Relaxed structures: Zn5S4Se

A uniaxial stress strained Zn5S4Se along [0001]. Positive strain is tensile. Indices refer to the conventional cell of the ordered crystal (R3m). The atoms and the rest of the lattice relaxed, so that the only stress is the imposed one.

Zn5S4Se (R3m), -2% uniaxial strain along [0001], relaxed in PBEsol (VASP):
{"group": "R3m", "cell": {"a": 3.845, "c": 46.055}, "sites": [["S", "3a", 0, 0, 0.217], ["S", "3a", 0, 0, 0.4846], ["S", "3a", 0, 0, 0.6811], ["S", "3a", 0, 0, 0.949], ["Se", "3a", 0, 0, 0.0836], ["Zn", "3a", 0, 0, 0.136], ["Zn", "3a", 0, 0, 0.2671], ["Zn", "3a", 0, 0, 0.5348], ["Zn", "3a", 0, 0, 0.731], ["Zn", "3a", 0, 0, 0.9991]]}

Zn5S4Se (R3m), -1% uniaxial strain along [0001], relaxed in PBEsol (VASP):
{"group": "R3m", "cell": {"a": 3.835, "c": 46.525}, "sites": [["S", "3a", 0, 0, 0.2171], ["S", "3a", 0, 0, 0.4848], ["S", "3a", 0, 0, 0.6813], ["S", "3a", 0, 0, 0.9492], ["Se", "3a", 0, 0, 0.0837], ["Zn", "3a", 0, 0, 0.1358], ["Zn", "3a", 0, 0, 0.2669], ["Zn", "3a", 0, 0, 0.5346], ["Zn", "3a", 0, 0, 0.7309], ["Zn", "3a", 0, 0, 0.999]]}

Zn5S4Se (R3m), +1% uniaxial strain along [0001], relaxed in PBEsol (VASP):
{"group": "R3m", "cell": {"a": 3.816, "c": 47.465}, "sites": [["S", "3a", 0, 0, 0.2174], ["S", "3a", 0, 0, 0.4851], ["S", "3a", 0, 0, 0.6817], ["S", "3a", 0, 0, 0.9495], ["Se", "3a", 0, 0, 0.0839], ["Zn", "3a", 0, 0, 0.1355], ["Zn", "3a", 0, 0, 0.2666], ["Zn", "3a", 0, 0, 0.5343], ["Zn", "3a", 0, 0, 0.7306], ["Zn", "3a", 0, 0, 0.9987]]}

Zn5S4Se (R3m), +2% uniaxial strain along [0001], relaxed in PBEsol (VASP):
{"group": "R3m", "cell": {"a": 3.807, "c": 47.935}, "sites": [["S", "3a", 0, 0, 0.0503], ["S", "3a", 0, 0, 0.3182], ["S", "3a", 0, 0, 0.5148], ["S", "3a", 0, 0, 0.7825], ["Se", "3a", 0, 0, 0.916], ["Zn", "3a", 0, 0, 0.0014], ["Zn", "3a", 0, 0, 0.2695], ["Zn", "3a", 0, 0, 0.4658], ["Zn", "3a", 0, 0, 0.7336], ["Zn", "3a", 0, 0, 0.8646]]}

Zn5S4Se (R3m), +2% uniaxial strain along [0001], other dimensions held, relaxed in PBEsol (VASP):
{"group": "R3m", "cell": {"a": 3.825, "c": 47.935}, "sites": [["S", "3a", 0, 0, 0.2175], ["S", "3a", 0, 0, 0.4851], ["S", "3a", 0, 0, 0.6817], ["S", "3a", 0, 0, 0.9496], ["Se", "3a", 0, 0, 0.084], ["Zn", "3a", 0, 0, 0.1354], ["Zn", "3a", 0, 0, 0.2665], ["Zn", "3a", 0, 0, 0.5343], ["Zn", "3a", 0, 0, 0.7306], ["Zn", "3a", 0, 0, 0.9986]]}
